Relaxed structures from a DFT study of interstitial P in ZrO2 (Pca21)

They can include metastable forms and reference structures, such as a clean host or a free molecule. Learned potentials proposed many of the starting structures, and made any amorphous part.

A periodic cell (O64PZr32, atomic moments summing to 0.7 μB), relaxed in r2SCAN:
97
Lattice="10.5722 0 0 5.2861 -10.1442 0 5.2861 0 -10.1948" pbc="T T T"
Zr 10.674 -9.052 -10.151
Zr 16.044 -8.898 -10.19
Zr 13.456 -6.081 -10.153
Zr 8.041 -1.178 -10.158
P 13.463 -8.662 -10.066
O 14.669 -10.044 -8.874
O 19.862 -9.962 -8.925
O 11.973 -5.257 -8.931
O 17.273 -5.286 -8.944
O 9.343 -4.896 -8.932
O 14.625 -4.837 -8.92
O 11.98 -0.178 -8.926
O 6.546 -0.408 -8.831
O 8.596 -7.258 -8.365
O 11.261 -2.905 -8.384
O 8.608 -2.231 -8.362
O 11.201 -8.009 -8.348
O 16.506 -7.963 -8.346
O 5.942 -2.98 -8.316
O 13.868 -2.192 -8.347
O 13.821 -7.066 -8
Zr 10.386 -6.261 -7.665
Zr 7.743 -3.917 -7.655
Zr 12.956 -8.973 -7.573
Zr 18.316 -8.973 -7.65
Zr 15.676 -6.247 -7.614
Zr 13.028 -3.909 -7.638
Zr 5.068 -1.242 -7.637
Zr 10.405 -1.234 -7.634
O 9.117 -9.982 -6.391
O 14.401 -9.965 -6.357
O 6.512 -5.286 -6.358
O 11.777 -5.278 -6.38
O 9.144 -4.9 -6.38
O 11.768 -0.207 -6.398
O 14.449 -4.833 -6.345
O 6.464 -0.189 -6.335
O 9.85 -7.275 -5.854
O 7.217 -8.005 -5.795
O 7.21 -2.903 -5.803
O 12.47 -2.908 -5.834
O 4.568 -2.206 -5.781
O 9.844 -2.201 -5.802
O 12.476 -7.979 -5.744
O 15.187 -7.227 -5.736
Zr 10.701 -8.96 -5.09
Zr 15.97 -8.992 -5.136
Zr 8.085 -6.278 -5.116
Zr 13.389 -6.261 -5.129
Zr 5.444 -3.915 -5.095
Zr 10.708 -3.913 -5.102
Zr 8.062 -1.196 -5.092
Zr 13.364 -1.229 -5.144
O 9.32 -9.997 -3.875
O 11.998 -5.267 -3.85
O 11.937 -0.258 -3.891
O 14.613 -9.966 -3.814
O 6.696 -5.295 -3.817
O 9.322 -4.894 -3.832
O 14.634 -4.903 -3.812
O 6.681 -0.212 -3.809
O 5.978 -7.99 -3.316
O 11.26 -7.98 -3.251
O 8.668 -7.31 -3.344
O 5.969 -2.913 -3.257
O 11.252 -2.915 -3.263
O 3.326 -2.191 -3.286
O 8.608 -2.19 -3.256
O 13.91 -7.261 -3.25
Zr 7.731 -9.022 -2.779
Zr 13.038 -8.973 -2.559
Zr 5.127 -6.288 -2.555
Zr 10.436 -6.245 -2.573
Zr 7.744 -3.903 -2.573
Zr 13.057 -3.902 -2.57
Zr 5.114 -1.203 -2.562
Zr 10.381 -1.21 -2.548
O 9.122 -9.941 -1.384
O 14.4 -9.974 -1.27
O 6.532 -5.263 -1.27
O 11.845 -5.228 -1.309
O 3.889 -4.893 -1.28
O 9.178 -4.79 -1.286
O 6.474 -0.186 -1.272
O 1.185 -0.146 -1.323
O 7.262 -7.833 -0.979
O 12.533 -7.958 -0.721
O 4.622 -7.299 -0.704
O 10.024 -7.042 -0.735
O 1.913 -2.861 -0.741
O 7.198 -2.888 -0.731
O 4.548 -2.172 -0.726
O 9.864 -2.159 -0.681
Zr 13.385 -6.253 -0.017
Zr 5.426 -3.881 -0.028
Zr 10.767 -3.874 -0.022
Zr 8.043 -1.187 -0.008

A periodic cell (O64PZr32, charge -2, atomic moments summing to 0.6 μB), relaxed in r2SCAN:
97
Lattice="10.5722 0 0 5.2861 -10.1442 0 5.2861 0 -10.1948" pbc="T T T"
Zr 8.086 -1.24 -10.181
Zr 15.872 -8.859 -10.115
O 14.222 -7.8 -9.121
O 19.901 -9.946 -8.988
O 11.936 -5.329 -8.971
O 17.172 -5.293 -8.983
O 14.551 -4.989 -8.952
O 9.226 -4.774 -8.989
O 6.701 -0.262 -9.013
O 12.005 -0.185 -8.925
O 9.431 -0.032 -8.903
O 11.263 -2.967 -8.398
O 5.913 -2.912 -8.381
O 13.899 -2.199 -8.376
O 8.508 -7.127 -8.281
O 8.6 -2.22 -8.287
O 16.513 -8.017 -8.168
P 11.055 -8.136 -8.036
Zr 18.344 -8.952 -7.673
Zr 7.64 -3.894 -7.697
Zr 13.067 -3.942 -7.68
Zr 5.159 -1.137 -7.697
Zr 13.341 -8.926 -7.591
Zr 15.55 -6.304 -7.569
Zr 10.283 -5.908 -7.608
Zr 10.485 -1.264 -7.634
O 13.566 -6.874 -7.148
O 9.201 -9.938 -6.421
O 6.466 -5.29 -6.421
O 11.747 -5.143 -6.375
O 9.068 -4.777 -6.362
O 6.634 -0.318 -6.412
O 11.871 -0.211 -6.4
O 14.587 -9.958 -6.343
O 14.489 -4.722 -6.344
O 12.498 -2.839 -5.851
O 7.314 -8.034 -5.752
O 7.212 -2.93 -5.781
O 9.877 -2.162 -5.775
O 4.622 -2.127 -5.814
O 9.923 -7.082 -5.595
O 15.354 -7.156 -5.507
O 12.689 -8.255 -5.369
Zr 10.786 -8.931 -5.179
Zr 16.08 -8.998 -5.077
Zr 8.049 -6.257 -5.118
Zr 13.407 -6.326 -5.132
Zr 5.431 -3.881 -5.11
Zr 10.734 -3.846 -5.067
Zr 8.076 -1.179 -5.127
Zr 13.42 -1.178 -5.147
O 9.347 -9.933 -3.851
O 6.666 -5.274 -3.853
O 11.992 -5.265 -3.878
O 9.292 -4.83 -3.854
O 11.989 -0.228 -3.867
O 14.605 -9.973 -3.832
O 14.607 -4.906 -3.83
O 6.647 -0.272 -3.827
O 8.532 -7.21 -3.267
O 3.325 -2.195 -3.285
O 8.6 -2.201 -3.271
O 5.944 -8.065 -3.198
O 11.209 -8.016 -3.24
O 5.946 -2.912 -3.229
O 11.269 -2.917 -3.243
O 13.858 -7.239 -3.139
Zr 10.389 -6.253 -2.692
Zr 7.783 -8.987 -2.601
Zr 12.961 -8.983 -2.601
Zr 5.085 -6.31 -2.591
Zr 7.725 -3.904 -2.593
Zr 13.065 -3.926 -2.574
Zr 5.103 -1.166 -2.558
Zr 10.368 -1.214 -2.591
O 1.24 -0.284 -1.366
O 14.386 -9.989 -1.331
O 6.491 -5.291 -1.33
O 11.775 -5.285 -1.344
O 3.863 -4.915 -1.303
O 9.139 -4.869 -1.314
O 6.455 -0.197 -1.273
O 9.104 -9.96 -1.247
O 9.883 -7.242 -0.984
O 7.127 -7.967 -0.845
O 4.527 -7.284 -0.714
O 1.926 -2.958 -0.69
O 7.21 -2.912 -0.725
O 4.562 -2.233 -0.744
O 9.852 -2.189 -0.729
O 12.446 -7.996 -0.618
Zr 5.434 -9.047 -0.216
Zr 8.111 -6.32 -0.129
Zr 5.443 -3.927 -0.081
Zr 10.696 -3.941 -0.052
Zr 13.327 -6.277 -0.03
Zr 8.039 -1.183 -0.024
